Relaxed structures: Ba2N2F

Biaxial strain was applied to Ba2N2F in the (001) plane. Positive strain is tensile. Indices refer to the conventional cell of the ordered crystal (C2/c). The atoms and the rest of the lattice relaxed, so that the only stress is the imposed one.

Ba2N2F (C2/c), relaxed in HSE06:
{"group": "C2/c", "cell": {"a": 14.149, "b": 4.198, "c": 7.016, "beta": 104.97}, "sites": [["Ba", "8f", 0.1315, 0.2073, 0.1422], ["F", "4e", 0, 0.2263, 0.75], ["N", "8f", 0.2229, 0.3557, 0.5245]]}

Ba2N2F (C2/c), -2% biaxial strain in the (001) plane, relaxed in r2SCAN:
{"group": "C2/c", "cell": {"a": 13.629, "b": 4.097, "c": 7.125, "beta": 104.12}, "sites": [["Ba", "8f", 0.1268, 0.2043, 0.1465], ["F", "4e", 0, 0.2699, 0.75], ["N", "8f", 0.2214, 0.3566, 0.5255]]}

Ba2N2F (C2/c), -2% biaxial strain in the (001) plane, relaxed in PBEsol:
{"group": "C2/c", "cell": {"a": 13.557, "b": 4.021, "c": 7.038, "beta": 104.08}, "sites": [["Ba", "8f", 0.1267, 0.2006, 0.6461], ["F", "4e", 0, 0.2753, 0.25], ["N", "8f", 0.2213, 0.3586, 0.0255]]}

Ba2N2F (C2/c), -2% biaxial strain in the (001) plane, relaxed in HSE06:
{"group": "C2/c", "cell": {"a": 13.871, "b": 4.115, "c": 7.079, "beta": 104.29}, "sites": [["Ba", "8f", 0.1296, 0.2077, 0.6482], ["F", "4e", 0, 0.2535, 0.25], ["N", "8f", 0.2222, 0.3561, 0.0257]]}

Ba2N2F (C2/c), -1% biaxial strain in the (001) plane, relaxed in r2SCAN:
{"group": "C2/c", "cell": {"a": 13.769, "b": 4.139, "c": 7.079, "beta": 104.16}, "sites": [["Ba", "8f", 0.1276, 0.2052, 0.6448], ["F", "4e", 0, 0.2632, 0.25], ["N", "8f", 0.2218, 0.3563, 0.0254]]}

Ba2N2F (C2/c), -1% biaxial strain in the (001) plane, relaxed in PBEsol:
{"group": "C2/c", "cell": {"a": 13.696, "b": 4.062, "c": 6.993, "beta": 104.11}, "sites": [["Ba", "8f", 0.1275, 0.2015, 0.6443], ["F", "4e", 0, 0.2683, 0.25], ["N", "8f", 0.2217, 0.3582, 0.0255]]}

Ba2N2F (C2/c), -1% biaxial strain in the (001) plane, relaxed in HSE06:
{"group": "C2/c", "cell": {"a": 14.014, "b": 4.157, "c": 7.043, "beta": 104.58}, "sites": [["Ba", "8f", 0.1305, 0.208, 0.1454], ["F", "4e", 0, 0.2417, 0.75], ["N", "8f", 0.2226, 0.3558, 0.5253]]}

Ba2N2F (C2/c), +1% biaxial strain in the (001) plane, relaxed in r2SCAN:
{"group": "C2/c", "cell": {"a": 14.047, "b": 4.222, "c": 6.996, "beta": 104.46}, "sites": [["Ba", "8f", 0.1295, 0.2048, 0.1401], ["F", "4e", 0, 0.2422, 0.75], ["N", "8f", 0.2226, 0.3567, 0.5244]]}

Ba2N2F (C2/c), +1% biaxial strain in the (001) plane, relaxed in PBEsol:
{"group": "C2/c", "cell": {"a": 13.973, "b": 4.144, "c": 6.916, "beta": 104.43}, "sites": [["Ba", "8f", 0.1295, 0.201, 0.1391], ["F", "4e", 0, 0.2452, 0.75], ["N", "8f", 0.2225, 0.3585, 0.5244]]}

Ba2N2F (C2/c), +1% biaxial strain in the (001) plane, relaxed in HSE06:
{"group": "C2/c", "cell": {"a": 14.299, "b": 4.241, "c": 6.997, "beta": 105.52}, "sites": [["Ba", "8f", 0.1327, 0.2056, 0.1383], ["F", "4e", 0, 0.2044, 0.75], ["N", "8f", 0.2232, 0.3558, 0.5234]]}

Ba2N2F (C2/c), +2% biaxial strain in the (001) plane, relaxed in r2SCAN:
{"group": "C2/c", "cell": {"a": 14.187, "b": 4.264, "c": 6.964, "beta": 104.72}, "sites": [["Ba", "8f", 0.1307, 0.2037, 0.1371], ["F", "4e", 0, 0.2267, 0.75], ["N", "8f", 0.2231, 0.3571, 0.5235]]}

Ba2N2F (C2/c), +2% biaxial strain in the (001) plane, relaxed in PBEsol:
{"group": "C2/c", "cell": {"a": 14.112, "b": 4.185, "c": 6.884, "beta": 104.73}, "sites": [["Ba", "8f", 0.1308, 0.1989, 0.1354], ["F", "4e", 0, 0.2264, 0.75], ["N", "8f", 0.223, 0.3595, 0.5231]]}

Ba2N2F (C2/c), +2% biaxial strain in the (001) plane, relaxed in HSE06:
{"group": "C2/c", "cell": {"a": 14.442, "b": 4.283, "c": 6.986, "beta": 106.11}, "sites": [["Ba", "8f", 0.1339, 0.2036, 0.1343], ["F", "4e", 0, 0.1807, 0.75], ["N", "8f", 0.2236, 0.356, 0.5223]]}

Ba2N2F (C2/c), +2% biaxial strain in the (001) plane, other dimensions held, relaxed in r2SCAN:
{"group": "C2/c", "cell": {"a": 14.187, "b": 4.264, "c": 7.043, "beta": 104.52}, "sites": [["Ba", "8f", 0.1311, 0.2038, 0.1386], ["F", "4e", 0, 0.2222, 0.75], ["N", "8f", 0.2231, 0.3568, 0.5237]]}

Ba2N2F (C2/c), +2% biaxial strain in the (001) plane, other dimensions held, relaxed in PBEsol:
{"group": "C2/c", "cell": {"a": 14.112, "b": 4.185, "c": 6.961, "beta": 104.5}, "sites": [["Ba", "8f", 0.1312, 0.1992, 0.1374], ["F", "4e", 0, 0.2223, 0.75], ["N", "8f", 0.223, 0.3589, 0.5235]]}

Ba2N2F (C2/c), +2% biaxial strain in the (001) plane, other dimensions held, relaxed in HSE06:
{"group": "C2/c", "cell": {"a": 14.44, "b": 4.283, "c": 7.025, "beta": 105.31}, "sites": [["Ba", "8f", 0.1342, 0.2039, 0.1376], ["F", "4e", 0, 0.1827, 0.75], ["N", "8f", 0.2237, 0.3558, 0.5231]]}
